Relaxed structures: Co9AuSn2

In Co9AuSn2, every Au atom was replaced by Cu, Ag or In. Each began in the structure of Co9AuSn2, and the atoms and the lattice relaxed within its symmetry.

Co9AuSn2 (P-3m1), spin-polarized, unstable to distortion according to a learned potential, relaxed in HSE06 (doubtful):
{"group": "P-3m1", "cell": {"a": 4.323, "c": 10.577}, "sites": [["Au", "1a", 0, 0, 0], ["Co", "1b", 0, 0, 0.5], ["Co", "2c", 0, 0, 0.2485], ["Co", "2d", "1/3", "2/3", 0.0794], ["Co", "2d", "1/3", "2/3", 0.583], ["Co", "2d", "1/3", "2/3", 0.8246], ["Sn", "2d", "1/3", "2/3", 0.3341]]}

Co9CuSn2 (P-3m1), spin-polarized, unstable to distortion according to a learned potential, relaxed in HSE06 (doubtful):
{"group": "P-3m1", "cell": {"a": 4.229, "c": 10.399}, "sites": [["Co", "1b", 0, 0, 0.5], ["Co", "2c", 0, 0, 0.2363], ["Co", "2d", "1/3", "2/3", 0.0745], ["Co", "2d", "1/3", "2/3", 0.5838], ["Co", "2d", "1/3", "2/3", 0.827], ["Cu", "1a", 0, 0, 0], ["Sn", "2d", "1/3", "2/3", 0.3346]]}

Co9AgSn2 (P-3m1), spin-polarized, unstable to distortion according to a learned potential, relaxed in HSE06 (doubtful):
{"group": "P-3m1", "cell": {"a": 4.29, "c": 10.519}, "sites": [["Ag", "1a", 0, 0, 0], ["Co", "1b", 0, 0, 0.5], ["Co", "2c", 0, 0, 0.2473], ["Co", "2d", "1/3", "2/3", 0.0831], ["Co", "2d", "1/3", "2/3", 0.5849], ["Co", "2d", "1/3", "2/3", 0.8235], ["Sn", "2d", "1/3", "2/3", 0.3394]]}

Co9InSn2 (P-3m1), spin-polarized, relaxed in HSE06 (doubtful):
{"group": "P-3m1", "cell": {"a": 4.306, "c": 10.716}, "sites": [["Co", "1b", 0, 0, 0.5], ["Co", "2c", 0, 0, 0.2466], ["Co", "2d", "1/3", "2/3", 0.0883], ["Co", "2d", "1/3", "2/3", 0.5815], ["Co", "2d", "1/3", "2/3", 0.8199], ["In", "1a", 0, 0, 0], ["Sn", "2d", "1/3", "2/3", 0.3395]]}

Co9InSn2 (P-3m1), held on the lattice of Co9AuSn2, spin-polarized, relaxed in PBEsol:
{"group": "P-3m1", "cell": {"a": 4.116, "c": 10.199}, "sites": [["Co", "1b", 0, 0, 0.5], ["Co", "2c", 0, 0, 0.2517], ["Co", "2d", "1/3", "2/3", 0.0885], ["Co", "2d", "1/3", "2/3", 0.5835], ["Co", "2d", "1/3", "2/3", 0.8392], ["In", "1a", 0, 0, 0], ["Sn", "2d", "1/3", "2/3", 0.3354]]}

Co9InSn2 (P-3m1), held on the lattice of Co9AuSn2, spin-polarized, relaxed in HSE06 (doubtful):
{"group": "P-3m1", "cell": {"a": 4.289, "c": 10.391}, "sites": [["Co", "1b", 0, 0, 0.5], ["Co", "2c", 0, 0, 0.2491], ["Co", "2d", "1/3", "2/3", 0.0852], ["Co", "2d", "1/3", "2/3", 0.5837], ["Co", "2d", "1/3", "2/3", 0.8227], ["In", "1a", 0, 0, 0], ["Sn", "2d", "1/3", "2/3", 0.3392]]}
